Relaxed structures: InTe

In InTe, a fraction x of the In atoms was replaced by Ga. Every composition used one cell of 8 atoms with 4 of these sites, and the atoms and the lattice relaxed.

InTe (I4/mcm), relaxed in PBE (GPAW):
{"group": "I4/mcm", "cell": {"a": 8.593, "c": 7.202}, "sites": [["In", "4a", 0, 0, 0.25], ["In", "4b", 0, 0.5, 0.25], ["Te", "8h", 0.182, 0.318, 0.5]]}

In3GaTe4 (I422), unstable to distortion according to a learned potential, relaxed in PBE (GPAW):
{"group": "I422", "cell": {"a": 8.452, "c": 7.172}, "sites": [["Ga", "2b", 0, 0, 0.5], ["In", "2a", 0, 0, 0], ["In", "4c", 0, 0.5, 0], ["Te", "8j", 0.1855, 0.3145, 0.25]]}

InGaTe2 (I222), unstable to distortion according to a learned potential, relaxed in PBE (GPAW):
{"group": "I222", "cell": {"a": 6.986, "b": 8.371, "c": 8.459}, "sites": [["Ga", "2b", 0, 0.5, 0.5], ["Ga", "2c", 0, 0, 0.5], ["In", "2a", 0, 0, 0], ["In", "2d", 0, 0.5, 0], ["Te", "8k", 0.2328, 0.182, 0.3219]]}

GaTe (I4/mcm), unstable to distortion according to a learned potential, relaxed in PBE (GPAW):
{"group": "I4/mcm", "cell": {"a": 8.222, "c": 6.735}, "sites": [["Ga", "4a", 0, 0, 0.25], ["Ga", "4b", 0, 0.5, 0.25], ["Te", "8h", 0.1791, 0.3209, 0.5]]}
